Relaxed structures: Ge5Si11

In Ge5Si11, one Ge atom in 10 (site 3 of 5) was replaced by Ga or Sb. All runs used one cell of 32 atoms, in which the atoms and the lattice relaxed.

Ge5Si11 (Pm), relaxed in PBEsol (GPAW):
{"group": "Pm", "cell": {"a": 6.756, "b": 3.9, "c": 12.911, "beta": 100.05}, "sites": [["Ge", "1a", 0.0677, 0, 0.1905], ["Ge", "1a", 0.6235, 0, 0.8731], ["Ge", "1b", 0.1253, 0.5, 0.8736], ["Ge", "1b", 0.559, 0.5, 0.1894], ["Ge", "1b", 0.8744, 0.5, 0.1235], ["Si", "1a", 0.1271, 0, 0.3794], ["Si", "1a", 0.3128, 0, 0.9388], ["Si", "1a", 0.3746, 0, 0.1237], ["Si", "1a", 0.5609, 0, 0.6837], ["Si", "1a", 0.8128, 0, 0.4383], ["Si", "1a", 0.8747, 0, 0.6242], ["Si", "1b", 0.0617, 0.5, 0.6839], ["Si", "1b", 0.3131, 0.5, 0.439], ["Si", "1b", 0.3747, 0.5, 0.6242], ["Si", "1b", 0.6257, 0.5, 0.3789], ["Si", "1b", 0.812, 0.5, 0.9357]]}

Ga substituting for Ge (site 3 of 5) in Ge5Si11 (Pm), 1 in 10, relaxed in PBEsol (GPAW):
32
Lattice="-6.7801 3.8706 -0.0115 -6.7801 -3.8706 -0.0115 4.5419 0 12.7837" pbc="T T T"
Ga -7.945 1.935 1.516
Ge -7.906 -1.935 1.561
Si -11.304 0.018 1.567
Si -4.524 -0.018 1.578
Ge -3.393 -1.935 2.436
Ge -6.737 0.031 2.448
Ge -3.413 1.935 2.418
Ge 0.044 -0.031 2.459
Si -3.398 -1.935 4.835
Si -6.766 -0.007 4.843
Si -3.386 1.935 4.833
Si 0.014 0.007 4.854
Si -5.633 -1.935 5.618
Si -9.027 0.003 5.588
Si -2.247 -0.003 5.6
Si -5.635 1.935 5.607
Si -5.64 -1.935 7.96
Si -9.029 -0.001 7.958
Si -2.249 0.001 7.969
Si -5.638 1.935 7.967
Si -1.11 -1.935 8.738
Si -4.508 -0.007 8.723
Si 2.273 0.007 8.734
Si -1.103 1.935 8.732
Ge -4.513 0.004 11.129
Ge 2.267 -0.004 11.141
Ge -1.111 1.935 11.142
Ge -1.108 -1.935 11.157
Si -3.368 -1.935 11.949
Si -3.363 1.935 11.928
Si -6.758 -0.003 11.99
Si 0.022 0.003 12.001

Sb substituting for Ge (site 3 of 5) in Ge5Si11 (Pm), 1 in 10, relaxed in PBEsol (GPAW):
32
Lattice="-6.7611 3.9303 0.023 -6.7611 -3.9303 0.023 4.4639 0 12.7241" pbc="T T T"
Ge -7.927 -1.965 1.57
Si -11.261 -0.019 1.59
Si -4.5 0.019 1.567
Sb -7.889 1.965 1.61
Ge -3.56 -1.965 2.501
Ge -6.67 -0.129 2.524
Ge 0.091 0.129 2.501
Ge -3.426 1.965 2.458
Si -3.405 -1.965 4.905
Si -6.774 -0.004 4.921
Si -0.012 0.004 4.898
Si -3.399 1.965 4.87
Si -5.66 -1.965 5.637
Si -9.039 -0.006 5.627
Si -2.278 0.006 5.604
Si -5.653 1.965 5.618
Si -5.657 -1.965 7.976
Si -9.038 0.001 7.986
Si -2.277 -0.001 7.963
Si -5.659 1.965 7.972
Si -1.156 -1.965 8.689
Si -4.54 -0.003 8.692
Si 2.221 0.003 8.669
Si -1.152 1.965 8.679
Ge -1.154 -1.965 11.106
Ge -4.563 -0.023 11.102
Ge 2.198 0.023 11.079
Ge -1.127 1.965 11.095
Si -3.418 1.965 11.777
Si -3.41 -1.965 11.905
Si -0.045 -0.008 11.943
Si -6.806 0.008 11.966

Sb substituting for Ge (site 3 of 5) in Ge5Si11 (Pm), 1 in 10, relaxed in r2SCAN (GPAW):
32
Lattice="-6.7695 3.9314 0.0203 -6.7695 -3.9314 0.0203 4.4747 0 12.7481" pbc="T T T"
Ge -7.931 -1.966 1.574
Si -11.276 -0.017 1.591
Si -4.507 0.017 1.571
Sb -7.9 1.966 1.606
Ge -3.56 -1.966 2.498
Ge -6.68 -0.125 2.52
Ge 0.09 0.125 2.5
Ge -3.426 1.966 2.454
Si -3.408 -1.966 4.903
Si -6.779 -0.005 4.919
Si -0.009 0.005 4.899
Si -3.402 1.966 4.868
Si -5.662 -1.966 5.646
Si -9.048 -0.005 5.631
Si -2.279 0.005 5.611
Si -5.657 1.966 5.625
Si -5.662 -1.966 7.988
Si -9.047 0.001 7.995
Si -2.277 -0.001 7.975
Si -5.664 1.966 7.984
Si -1.154 -1.966 8.712
Si -4.543 -0.003 8.711
Si 2.227 0.003 8.691
Si -1.149 1.966 8.701
Ge -1.153 -1.966 11.131
Ge -4.563 -0.023 11.122
Ge 2.206 0.023 11.102
Ge -1.126 1.966 11.118
Si -3.417 1.966 11.797
Si -3.41 -1.966 11.931
Si -6.809 0.008 11.986
Si -0.04 -0.008 11.965
